Relaxed structures: YNiBi

Hydrostatic pressure was applied to YNiBi. The atoms and the lattice relaxed at each pressure.

YNiBi (F-43m), relaxed in LDA (GPAW):
{"group": "F-43m", "cell": {"a": 6.315}, "sites": [["Bi", "4a", 0, 0, 0], ["Ni", "4c", 0.25, 0.25, 0.25], ["Y", "4b", 0, 0, 0.5]]}

YNiBi (F-43m), at 2 GPa, relaxed in PBEsol (VASP):
{"group": "F-43m", "cell": {"a": 6.345}, "sites": [["Bi", "4a", 0, 0, 0], ["Ni", "4c", 0.25, 0.25, 0.25], ["Y", "4b", 0, 0, 0.5]]}

YNiBi (F-43m), at 2 GPa, relaxed in LDA (GPAW):
{"group": "F-43m", "cell": {"a": 6.275}, "sites": [["Bi", "4a", 0, 0, 0], ["Ni", "4c", 0.25, 0.25, 0.25], ["Y", "4b", 0, 0, 0.5]]}

YNiBi (F-43m), at 2 GPa, relaxed in r2SCAN (GPAW):
{"group": "F-43m", "cell": {"a": 6.401}, "sites": [["Bi", "4a", 0, 0, 0], ["Ni", "4c", 0.25, 0.25, 0.25], ["Y", "4b", 0, 0, 0.5]]}

YNiBi (F-43m), at 4 GPa, relaxed in PBEsol (VASP):
{"group": "F-43m", "cell": {"a": 6.305}, "sites": [["Bi", "4a", 0, 0, 0], ["Ni", "4c", 0.25, 0.25, 0.25], ["Y", "4b", 0, 0, 0.5]]}

YNiBi (F-43m), at 4 GPa, relaxed in LDA (GPAW):
{"group": "F-43m", "cell": {"a": 6.238}, "sites": [["Bi", "4a", 0, 0, 0], ["Ni", "4c", 0.25, 0.25, 0.25], ["Y", "4b", 0, 0, 0.5]]}

YNiBi (F-43m), at 4 GPa, relaxed in r2SCAN (GPAW):
{"group": "F-43m", "cell": {"a": 6.359}, "sites": [["Bi", "4a", 0, 0, 0], ["Ni", "4c", 0.25, 0.25, 0.25], ["Y", "4b", 0, 0, 0.5]]}

YNiBi (F-43m), at 8 GPa, relaxed in PBEsol (VASP):
{"group": "F-43m", "cell": {"a": 6.233}, "sites": [["Bi", "4a", 0, 0, 0], ["Ni", "4c", 0.25, 0.25, 0.25], ["Y", "4b", 0, 0, 0.5]]}

YNiBi (F-43m), at 8 GPa, relaxed in LDA (GPAW):
{"group": "F-43m", "cell": {"a": 6.172}, "sites": [["Bi", "4a", 0, 0, 0], ["Ni", "4c", 0.25, 0.25, 0.25], ["Y", "4b", 0, 0, 0.5]]}

YNiBi (F-43m), at 8 GPa, relaxed in r2SCAN (GPAW):
{"group": "F-43m", "cell": {"a": 6.285}, "sites": [["Bi", "4a", 0, 0, 0], ["Ni", "4c", 0.25, 0.25, 0.25], ["Y", "4b", 0, 0, 0.5]]}
